Relaxed structures: SrHfSb2

In SrHfSb2, one Sb atom in 14 was replaced by Si, Ge or Se. All runs used one cell of 28 atoms, in which the atoms and the lattice relaxed.

Si substituting for Sb in SrHfSb2 (R-3m), 1 in 14, relaxed in r2SCAN (VASP):
{"group": "R3", "cell": {"a": 11.3, "c": 22.596}, "sites": [["Hf", "3a", 0, 0, 0.9276], ["Hf", "9b", 0.0431, 0.2212, 0.5988], ["Hf", "9b", 0.1432, 0.7165, 0.9286], ["Sb", "3a", 0, 0, 0.1917], ["Sb", "9b", 0.0426, 0.2389, 0.8594], ["Sb", "9b", 0.0494, 0.2394, 0.3323], ["Sb", "9b", 0.1396, 0.7122, 0.1906], ["Sb", "9b", 0.1436, 0.7153, 0.6654], ["Si", "3a", 0, 0, 0.6618], ["Sr", "3a", 0, 0, 0.4285], ["Sr", "9b", 0.0484, 0.2388, 0.0953], ["Sr", "9b", 0.147, 0.7106, 0.4265]]}

Si substituting for Sb in SrHfSb2 (R-3m), 1 in 14, relaxed in PBEsol (VASP):
{"group": "R3", "cell": {"a": 11.112, "c": 22.434}, "sites": [["Hf", "3a", 0, 0, 0.7869], ["Hf", "9b", 0.0496, 0.8099, 0.4523], ["Hf", "9b", 0.1548, 0.4454, 0.7822], ["Sb", "3a", 0, 0, 0.5232], ["Sb", "9b", 0.0453, 0.8058, 0.191], ["Sb", "9b", 0.0489, 0.8106, 0.7153], ["Sb", "9b", 0.1355, 0.4273, 0.5219], ["Sb", "9b", 0.1434, 0.4272, 0.048], ["Si", "3a", 0, 0, 0.0513], ["Sr", "3a", 0, 0, 0.2857], ["Sr", "9b", 0.043, 0.8133, 0.9544], ["Sr", "9b", 0.1432, 0.4278, 0.2859]]}

Ge substituting for Sb in SrHfSb2 (R-3m), 1 in 14, relaxed in r2SCAN (VASP):
{"group": "R3", "cell": {"a": 11.305, "c": 22.595}, "sites": [["Ge", "3a", 0, 0, 0.0912], ["Hf", "3a", 0, 0, 0.3562], ["Hf", "9b", 0.0434, 0.2225, 0.0272], ["Hf", "9b", 0.1432, 0.7164, 0.3571], ["Sb", "3a", 0, 0, 0.6202], ["Sb", "9b", 0.0428, 0.2388, 0.2879], ["Sb", "9b", 0.0491, 0.2391, 0.7609], ["Sb", "9b", 0.1398, 0.7123, 0.6192], ["Sb", "9b", 0.1435, 0.7152, 0.0939], ["Sr", "3a", 0, 0, 0.8571], ["Sr", "9b", 0.0484, 0.2389, 0.5238], ["Sr", "9b", 0.1468, 0.7107, 0.8551]]}

Ge substituting for Sb in SrHfSb2 (R-3m), 1 in 14, relaxed in PBEsol (VASP):
{"group": "R3", "cell": {"a": 11.116, "c": 22.445}, "sites": [["Ge", "3a", 0, 0, 0.0923], ["Hf", "3a", 0, 0, 0.356], ["Hf", "9b", 0.0433, 0.2229, 0.0271], ["Hf", "9b", 0.1431, 0.716, 0.3572], ["Sb", "3a", 0, 0, 0.6196], ["Sb", "9b", 0.042, 0.2394, 0.2875], ["Sb", "9b", 0.0491, 0.2391, 0.7615], ["Sb", "9b", 0.1395, 0.7122, 0.6186], ["Sb", "9b", 0.1439, 0.7153, 0.0943], ["Sr", "3a", 0, 0, 0.8572], ["Sr", "9b", 0.0486, 0.2388, 0.5236], ["Sr", "9b", 0.1464, 0.71, 0.8553]]}

Se substituting for Sb in SrHfSb2 (R-3m), 1 in 14, relaxed in r2SCAN (VASP):
{"group": "R3", "cell": {"a": 11.307, "c": 22.51}, "sites": [["Hf", "3a", 0, 0, 0.7854], ["Hf", "9b", 0.0463, 0.8083, 0.4519], ["Hf", "9b", 0.1437, 0.4303, 0.7857], ["Sb", "3a", 0, 0, 0.5224], ["Sb", "9b", 0.0456, 0.8084, 0.1898], ["Sb", "9b", 0.0499, 0.8102, 0.7146], ["Sb", "9b", 0.1412, 0.4289, 0.5227], ["Sb", "9b", 0.1419, 0.4268, 0.048], ["Se", "3a", 0, 0, 0.0513], ["Sr", "3a", 0, 0, 0.2857], ["Sr", "9b", 0.0457, 0.8127, 0.9539], ["Sr", "9b", 0.1441, 0.4284, 0.2852]]}

Se substituting for Sb in SrHfSb2 (R-3m), 1 in 14, relaxed in PBEsol (VASP):
{"group": "R3", "cell": {"a": 11.12, "c": 22.357}, "sites": [["Hf", "3a", 0, 0, 0.6429], ["Hf", "9b", 0.0471, 0.8086, 0.3089], ["Hf", "9b", 0.1456, 0.4333, 0.6423], ["Sb", "3a", 0, 0, 0.38], ["Sb", "9b", 0.0453, 0.8075, 0.0477], ["Sb", "9b", 0.0499, 0.8106, 0.5714], ["Sb", "9b", 0.1403, 0.4284, 0.3803], ["Sb", "9b", 0.1421, 0.427, 0.9045], ["Se", "3a", 0, 0, 0.9082], ["Sr", "3a", 0, 0, 0.1428], ["Sr", "9b", 0.0451, 0.8132, 0.8112], ["Sr", "9b", 0.1442, 0.4284, 0.1424]]}
